Orthorhombic Fe3NiAs2 from first principles

Fe3NiAs2 was modelled from Fe3NiP2 (Pmn21; itself made from MnCoP by substitution) by replacing P by As.

VASP relaxed the cell in PBEsol, with PBE PAW potentials (Fe, Ni, As), a 450 eV cutoff, Gaussian smearing of 0.1 eV. That geometry also served for r2SCAN (VASP). A copy was also relaxed with the machine-learned potential MACE-MPA-0.

Computing times, on virtual CPUs of a shared Intel Xeon server
Method | k-points | One run
PBEsol (VASP) | 9×6×5 | 2.7 min on 8 CPUs
r2SCAN (VASP) | 9×6×5 | 12 min on 16 CPUs
MACE-MPA-0 | n/a | under 1 s on 1 CPU
One run is the wall time to compute the 12-atom cell from scratch, at fixed geometry with those k-points, plus any analysis of its bands, orbitals and charges, which differs between methods.

The density of states is a broadened average over interpolated bands, and can be 20% or more from the value at the Fermi level itself. The spins were started parallel, and another order may lie lower.

The crystal is orthorhombic (Pmn21). Its primitive cell in fractional coordinates:
a, b, c = 3.66, 5.729, 6.809 Å; α, β, γ = 90°, 90°, 90°
As 0.5 0.9925 0.6217
As 0 0.4988 0.3777
As 0.5 0.5012 0.8777
As 0 0.0075 0.1217
Fe 0 0.7112 0.674
Fe 0.5 0.7769 0.3244
Fe 0 0.2231 0.8244
Fe 0.5 0.2888 0.174
Fe 0 0.1063 0.4406
Fe 0.5 0.8937 0.9406
Ni 0.5 0.3918 0.5616
Ni 0 0.6082 0.0616

At 0 K, MACE-MPA-0 finds no imaginary vibration in a supercell of 24 atoms.

Property | PBEsol | MACE-MPA-0 | r2SCAN
Formation energy (eV/atom) | −0.167 | −0.104 | n/a
Spin moment per atom (μB) | 0.67 | n/a | 1.00
Volume per atom (Å³) | 11.90 | 12.70 | n/a
Bulk modulus (GPa) | n/a | 128 | n/a
Density of states within 0.4 eV of E_F (states/eV per atom) | 0.88 | n/a | 0.71

It has no band gap in PBEsol, and the states at the Fermi level are mainly Fe d.